Computed properties of Pb6ZnSTe6 (R3m)

Pb6ZnSTe6 was derived from Pb6CdSTe6 (R3m; itself made from PbTe by substitution) by replacing Cd by Zn.

How was it computed?
The geometry is from HSE06 (420 eV cutoff) under symmetry constraints. Values from r2SCAN and the machine-learned potential MACE-MPA-0 follow a separate relaxation.

Computing times, on virtual CPUs of a shared AMD EPYC server
Method | k-points | One run
HSE06 | 4×4×4 | 66 s on 8 CPUs
r2SCAN | 7×7×7 | 3.4 min on 2 CPUs
MACE-MPA-0 | n/a | under 1 s on 1 CPU
One run is the wall time to compute the 14-atom cell from scratch, at fixed geometry with those k-points, plus any analysis of its bands, orbitals and charges, which differs between methods. Semilocal runs correct the energies, forces and stresses of HSE06 for a coarse k-mesh, and a single run's time leaves them out.

A machine-learned potential finds that this structure, once disturbed, distorts and gains at least 29 meV per atom. Spin-orbit coupling is left out of the properties listed below, though the crystal holds Pb and Te. The formation energy's elemental references include the S8 molecule. The HSE06 k-mesh is coarse, which can put its gap about 0.05 eV off.

Where are the atoms?
The crystal is trigonal (R3m). Its primitive cell in extended XYZ format, in Å:
14
Lattice="2.2293 -3.8613 0 -2.2293 -3.8613 0 0 2.5742 -26.1638" pbc="T T T"
S 0 -5.148 -3.69
Zn 0 -2.574 -13.243
Te 0 0 -0.132
Te 0 0 -22.348
Te 0 -2.574 -18.398
Te 0 -5.148 -14.372
Te 0 0 -11.321
Te 0 -2.574 -7.357
Pb 0 -2.574 -24.534
Pb 0 -5.148 -20.583
Pb 0 0 -16.639
Pb 0 -5.148 -9.532
Pb 0 0 -5.583
Pb 0 -2.574 -2.334

What is known of its stability?
At 0 K, HSE06 finds it unstable, with imaginary vibration at the zone centre (down to 30i cm⁻¹), though PBEsol in a DFT program finds no imaginary vibration at the zone centre.

What does the calculation predict?
Band gap (eV): HSE06 gives 0.73, r2SCAN gives 0.59
Formation energy (eV/atom): HSE06 gives −0.431, r2SCAN gives −0.469, MACE-MPA-0 gives −0.392
Volume per atom (Å³): HSE06 gives 32.17, r2SCAN gives 32.40, MACE-MPA-0 gives 32.68
Harmonic-mean electron mass (m_e): r2SCAN gives 0.204

In HSE06 the gap is indirect. PBEsol in a DFT program disagrees on the band gap, giving 0.13 eV.